Crystal record: Mg2Co5NiB2 (P4/mbm)

The starting structure is that of Mg2Ir5NiB2 (P4/mbm), with Ir replaced by Co.

VASP relaxed the atoms and the lattice in PBE, with PBE PAW potentials (B, Mg, Co, Ni_pv), a 520 eV cutoff, Gaussian smearing of 0.1 eV and 3×3×10 k-points along the computed cell's own vectors. The spins are collinear and spin–orbit coupling is left out, so no moment has an orbital part. An atom's moment is the part within a sphere round it, so the atoms' moments needn't add up to the cell's. In a test, such moments on V to Ni lay typically 0.2 to 0.4 μB from measured ordered moments. In a test, a search of spin orders like the one below ended with antiparallel spins for three in four known antiferromagnets, and with parallel ones for seven in eight ferromagnets.

Computing times, on virtual CPUs of a shared server
Method | k-points | Work | Runs | Total CPU time
PBE (VASP) | 3×3×10 | 1 cell of 20 atoms, relaxed | 4 | 1.7 h
A total includes any relaxation, mostly from another method's geometry, and further runs for band edges, spin states, other properties or references, whose cells and meshes can differ.

A machine-learned potential finds that the relaxed structure, once disturbed, distorts and gains about 10 meV per atom or more. The PBE formation energy is against the pure elements, each relaxed by the same method, and has no fitted corrections. In a test on known compounds, such values lay typically 0.05 eV per atom from measured enthalpies, and over 0.18 in one case of ten. It doesn't show whether the crystal is stable against other compounds.

The crystal is tetragonal, P4/mbm (No. 127), with a = 8.779 Å, c = 2.761 Å. These and the sites are of the conventional cell, and the computed one has 20 atoms.

Element | Site | Position | Spin moment in PBE (μB)
B | 4g | 0.3766, 0.1234, 0 | −0.04
Mg | 4g | 0.1771, 0.3229, 0 | −0.01
Co | 2c | 0, 1/2, 1/2 | 0.05
Co | 8j | 0.2194, 0.0680, 1/2 | 0.50
Ni | 2a | 0, 0, 0 | 0.77

Net spin moment of the 20-atom cell: PBE gives 5.18 μB
Formation energy: PBE gives −0.149 eV/atom
Volume: PBE gives 10.64 Å³ per atom

In PBE the state given has parallel spins, and no gap or one of under 0.1 eV. Its spins started with sizes of 2.5 μB on Co and 1.5 μB on Ni. The crystal was first relaxed from a start with parallel spins, and two other patterns of signs were then tried at that geometry. The first state is the one given. The nearest other had antiparallel spins that cancel, and lay 9 meV per atom of Co or Ni above it. So small a difference leaves the true order open. The relaxation kept the symmetry of the atoms and their starting spins. Any distortions of under 0.02 Å were then averaged out.